Ba5SSe4 (Immm)

Ba5SSe4 was derived from Mg5SSe4 (Immm) by replacing Mg by Ba.

How was it computed?
VASP relaxed the cell in r2SCAN, with PBE PAW potentials (S, Se, Ba_sv_GW), a 520 eV cutoff, Gaussian smearing of 0.02 eV. That geometry also served for the hybrid HSE06 (VASP).

Computing times, on virtual CPUs of a shared Intel Xeon server
Method | k-points | One run
r2SCAN (VASP) | 6×6×6 | not given
GLLB-SC (GPAW) | 6×6×6 | 34 min on 2 CPUs
OFR2 (VASP) | 6×6×6 | not given
HSE06 (VASP) | 3×3×3 | not given
One run is the wall time to compute the 10-atom cell from scratch, at fixed geometry with those k-points, plus any analysis of its bands, orbitals and charges, which differs between methods.

The formation energy's elemental references include the S8 molecule. The thermal expansion is from quasi-harmonic theory to first order, for the perfect crystal. Against 74 measured crystals, r2SCAN's mean coefficient was typically 10% off, and one time in ten 30% or more. PBEsol's was no worse, at 9% and 21%. The phonons were computed in supercells, with k-meshes of their own. The learned potential's expansion is only a rough guide: typically 10% off PBEsol's, and at times a third or more.

Where are the atoms?
The crystal is orthorhombic (Immm). Its primitive cell in extended XYZ format, in Å:
10
Lattice="-4.6646 0 0 0 6.6048 0 2.3323 -3.3024 -11.6699" pbc="T T T"
Ba 0 0 0
Ba -2.332 3.302 -6.987
Ba 0 0 -4.683
Ba -2.332 3.302 -2.25
Ba 0 0 -9.42
S 0 3.302 0
Se 0 3.302 -9.346
Se -2.332 0 -2.323
Se 0 3.302 -4.631
Se -2.332 0 -7.039

What does the calculation predict?
Property | r2SCAN | HSE06
Band gap (eV) | 2.40 | 2.89
Formation energy (eV/atom) | −2.394 | n/a
Volume per atom (Å³) | 35.95 | n/a
Mean linear thermal expansion coefficient at 300 K (10⁻⁶/K) | 13.2 | n/a

In r2SCAN the gap is indirect; the valence edge is mainly Se p; the conduction edge is mainly Ba d. GLLB-SC in the program GPAW disagrees on the band gap, giving 4.12 eV. The hybrid DSH in the program VASP has no result, as it needs a permittivity, and no sound one was reached.

What is known of its stability?
At 0 K, r2SCAN finds no imaginary vibration at the zone centre.